Relaxed structures: Hf3ZrO8

Biaxial strain was applied to Hf3ZrO8 in the (100) plane. Positive strain is tensile. The atoms and the rest of the lattice relaxed, so that the only stress is the imposed one.

Hf3ZrO8 (P-4m2), relaxed in PBEsol (GPAW):
{"group": "P-4m2", "cell": {"a": 3.572, "c": 10.294}, "sites": [["Hf", "1c", 0.5, 0.5, 0.5], ["Hf", "2e", 0, 0, 0.2501], ["O", "2g", 0, 0.5, 0.1025], ["O", "2g", 0, 0.5, 0.3526], ["O", "2g", 0, 0.5, 0.6025], ["O", "2g", 0, 0.5, 0.852], ["Zr", "1b", 0.5, 0.5, 0]]}

Hf3ZrO8 (P-4m2), -1.6% biaxial strain in the (100) plane, relaxed in PBEsol (GPAW):
{"group": "Pmm2", "cell": {"a": 3.513, "b": 3.619, "c": 10.139}, "sites": [["Hf", "1a", 0, 0, 0.251], ["Hf", "1a", 0, 0, 0.7508], ["Hf", "1d", 0.5, 0.5, 0.4993], ["O", "1b", 0, 0.5, 0.1064], ["O", "1b", 0, 0.5, 0.3544], ["O", "1b", 0, 0.5, 0.6064], ["O", "1b", 0, 0.5, 0.854], ["O", "1c", 0.5, 0, 0.1439], ["O", "1c", 0.5, 0, 0.3956], ["O", "1c", 0.5, 0, 0.6434], ["O", "1c", 0.5, 0, 0.8955], ["Zr", "1d", 0.5, 0.5, 0.9993]]}

Hf3ZrO8 (P-4m2), -0.8% biaxial strain in the (100) plane, relaxed in PBEsol (GPAW):
{"group": "Pmm2", "cell": {"a": 3.541, "b": 3.596, "c": 10.221}, "sites": [["Hf", "1a", 0, 0, 0.2506], ["Hf", "1a", 0, 0, 0.7504], ["Hf", "1d", 0.5, 0.5, 0.4996], ["O", "1b", 0, 0.5, 0.1043], ["O", "1b", 0, 0.5, 0.3534], ["O", "1b", 0, 0.5, 0.6043], ["O", "1b", 0, 0.5, 0.8529], ["O", "1c", 0.5, 0, 0.1461], ["O", "1c", 0.5, 0, 0.3967], ["O", "1c", 0.5, 0, 0.6456], ["O", "1c", 0.5, 0, 0.8966], ["Zr", "1d", 0.5, 0.5, 0.9996]]}

Hf3ZrO8 (P-4m2), +0.8% biaxial strain in the (100) plane, relaxed in PBEsol (GPAW):
{"group": "Pmm2", "cell": {"a": 3.55, "b": 3.598, "c": 10.386}, "sites": [["Hf", "1a", 0, 0, 0.2507], ["Hf", "1a", 0, 0, 0.7504], ["Hf", "1d", 0.5, 0.5, 0.4996], ["O", "1b", 0, 0.5, 0.1012], ["O", "1b", 0, 0.5, 0.3507], ["O", "1b", 0, 0.5, 0.6013], ["O", "1b", 0, 0.5, 0.8501], ["O", "1c", 0.5, 0, 0.1492], ["O", "1c", 0.5, 0, 0.3994], ["O", "1c", 0.5, 0, 0.6485], ["O", "1c", 0.5, 0, 0.8993], ["Zr", "1d", 0.5, 0.5, 0.9996]]}

Hf3ZrO8 (P-4m2), +1.6% biaxial strain in the (100) plane, relaxed in PBEsol (GPAW):
{"group": "Pmm2", "cell": {"a": 3.528, "b": 3.627, "c": 10.468}, "sites": [["Hf", "1a", 0, 0, 0.2514], ["Hf", "1a", 0, 0, 0.751], ["Hf", "1d", 0.5, 0.5, 0.499], ["O", "1b", 0, 0.5, 0.1], ["O", "1b", 0, 0.5, 0.349], ["O", "1b", 0, 0.5, 0.6001], ["O", "1b", 0, 0.5, 0.8483], ["O", "1c", 0.5, 0, 0.1504], ["O", "1c", 0.5, 0, 0.4011], ["O", "1c", 0.5, 0, 0.6496], ["O", "1c", 0.5, 0, 0.901], ["Zr", "1d", 0.5, 0.5, 0.999]]}

Hf3ZrO8 (P-4m2), +1.6% biaxial strain in the (100) plane, other dimensions held, relaxed in PBEsol (GPAW):
{"group": "Pmm2", "cell": {"a": 3.57, "b": 3.627, "c": 10.468}, "sites": [["Hf", "1a", 0, 0, 0.251], ["Hf", "1a", 0, 0, 0.7505], ["Hf", "1d", 0.5, 0.5, 0.4994], ["O", "1b", 0, 0.5, 0.099], ["O", "1b", 0, 0.5, 0.3485], ["O", "1b", 0, 0.5, 0.599], ["O", "1b", 0, 0.5, 0.8478], ["O", "1c", 0.5, 0, 0.1515], ["O", "1c", 0.5, 0, 0.4016], ["O", "1c", 0.5, 0, 0.6508], ["O", "1c", 0.5, 0, 0.9015], ["Zr", "1d", 0.5, 0.5, 0.9994]]}
